Relaxed structures: K4H3F

In K4H3F, one F atom in 4 was replaced by O, S or Cl. All runs used one cell of 32 atoms, in which the atoms and the lattice relaxed.

K4H3F (Pm-3m), relaxed in PBEsol (GPAW):
{"group": "Pm-3m", "cell": {"a": 5.48}, "sites": [["F", "1b", 0.5, 0.5, 0.5], ["H", "3d", 0, 0, 0.5], ["K", "1a", 0, 0, 0], ["K", "3c", 0, 0.5, 0.5]]}

K4H3F (Pm-3m), relaxed in TM (VASP):
{"group": "Pm-3m", "cell": {"a": 5.486}, "sites": [["F", "1b", 0.5, 0.5, 0.5], ["H", "3d", 0, 0, 0.5], ["K", "1a", 0, 0, 0], ["K", "3c", 0, 0.5, 0.5]]}

O substituting for F in K4H3F (Pm-3m), 1 in 4, spin-polarized, relaxed in r2SCAN (VASP):
{"group": "Im-3m", "cell": {"a": 11.079}, "sites": [["F", "6b", 0, 0, 0.5], ["H", "24h", 0, 0.2516, 0.2516], ["K", "8c", 0.25, 0.25, 0.25], ["K", "12d", 0, 0.25, 0.5], ["K", "12e", 0, 0, 0.2496], ["O", "2a", 0, 0, 0]]}

O substituting for F in K4H3F (Pm-3m), 1 in 4, spin-polarized, relaxed in PBEsol (GPAW):
{"group": "Im-3m", "cell": {"a": 10.97}, "sites": [["F", "6b", 0, 0, 0.5], ["H", "24h", 0, 0.2516, 0.2516], ["K", "8c", 0.25, 0.25, 0.25], ["K", "12d", 0, 0.25, 0.5], ["K", "12e", 0, 0, 0.2474], ["O", "2a", 0, 0, 0]]}

S substituting for F in K4H3F (Pm-3m), 1 in 4, spin-polarized, relaxed in r2SCAN (VASP):
{"group": "Im-3m", "cell": {"a": 11.294}, "sites": [["F", "6b", 0, 0, 0.5], ["H", "24h", 0, 0.2557, 0.2557], ["K", "8c", 0.25, 0.25, 0.25], ["K", "12d", 0, 0.25, 0.5], ["K", "12e", 0, 0, 0.2691], ["S", "2a", 0, 0, 0]]}

S substituting for F in K4H3F (Pm-3m), 1 in 4, spin-polarized, relaxed in PBEsol (GPAW):
{"group": "Im-3m", "cell": {"a": 11.179}, "sites": [["F", "6b", 0, 0, 0.5], ["H", "24h", 0, 0.2558, 0.2558], ["K", "8c", 0.25, 0.25, 0.25], ["K", "12d", 0, 0.25, 0.5], ["K", "12e", 0, 0, 0.2679], ["S", "2a", 0, 0, 0]]}

Cl substituting for F in K4H3F (Pm-3m), 1 in 4, relaxed in r2SCAN (VASP):
{"group": "Im-3m", "cell": {"a": 11.258}, "sites": [["Cl", "2a", 0, 0, 0], ["F", "6b", 0, 0, 0.5], ["H", "24h", 0, 0.2534, 0.2534], ["K", "8c", 0.25, 0.25, 0.25], ["K", "12d", 0, 0.25, 0.5], ["K", "12e", 0, 0, 0.2683]]}

Cl substituting for F in K4H3F (Pm-3m), 1 in 4, relaxed in PBEsol (GPAW):
{"group": "Im-3m", "cell": {"a": 11.152}, "sites": [["Cl", "2a", 0, 0, 0], ["F", "6b", 0, 0, 0.5], ["H", "24h", 0, 0.2533, 0.2533], ["K", "8c", 0.25, 0.25, 0.25], ["K", "12d", 0, 0.25, 0.5], ["K", "12e", 0, 0, 0.2678]]}

Cl substituting for F in K4H3F (Pm-3m), 1 in 4, relaxed in TM (VASP):
{"group": "Im-3m", "cell": {"a": 11.161}, "sites": [["Cl", "2a", 0, 0, 0], ["F", "6b", 0, 0, 0.5], ["H", "24h", 0, 0.253, 0.253], ["K", "8c", 0.25, 0.25, 0.25], ["K", "12d", 0, 0.25, 0.5], ["K", "12e", 0, 0, 0.2679]]}
